Relaxed structures: WMoSe4

Superlattices of WMoSe4 and WMoS4 were built with (0001) interfaces. Each has n planes of Se and then n of S, and n was varied. Each stands free: its atoms and lattice relaxed, so the two kinds of layer share one in-plane lattice. The two pure crystals are given unstrained, in the same structure.

WMoSe4 (P-6m2), relaxed in rev-vdW-DF2 (Quantum ESPRESSO):
{"group": "P-6m2", "cell": {"a": 3.301, "c": 13.137}, "sites": [["Mo", "1b", 0, 0, 0.5], ["Se", "2g", 0, 0, 0.1276], ["Se", "2i", "2/3", "1/3", 0.373], ["W", "1e", "2/3", "1/3", 0]]}

WMoSe2S2 (P-6m2), 2 + 2 superlattice, relaxed in rev-vdW-DF2 (Quantum ESPRESSO):
{"group": "P-6m2", "cell": {"a": 3.235, "c": 12.764}, "sites": [["Mo", "1f", "2/3", "1/3", 0.5], ["S", "2g", 0, 0, 0.3786], ["Se", "2i", "2/3", "1/3", 0.1332], ["W", "1a", 0, 0, 0]]}

WMoSe2S2 (P3m1), 4 + 4 superlattice, relaxed in rev-vdW-DF2 (Quantum ESPRESSO):
{"group": "P3m1", "cell": {"a": 3.234, "c": 25.557}, "sites": [["Mo", "1a", 0, 0, 0.2545], ["Mo", "1a", 0, 0, 0.7454], ["S", "1a", 0, 0, 0.4343], ["S", "1a", 0, 0, 0.5562], ["S", "1b", "1/3", "2/3", 0.1939], ["S", "1b", "1/3", "2/3", 0.3151], ["Se", "1a", 0, 0, 0.0715], ["Se", "1a", 0, 0, 0.9383], ["Se", "1b", "1/3", "2/3", 0.6792], ["Se", "1b", "1/3", "2/3", 0.8116], ["W", "1b", "1/3", "2/3", 0.0049], ["W", "1b", "1/3", "2/3", 0.4952]]}
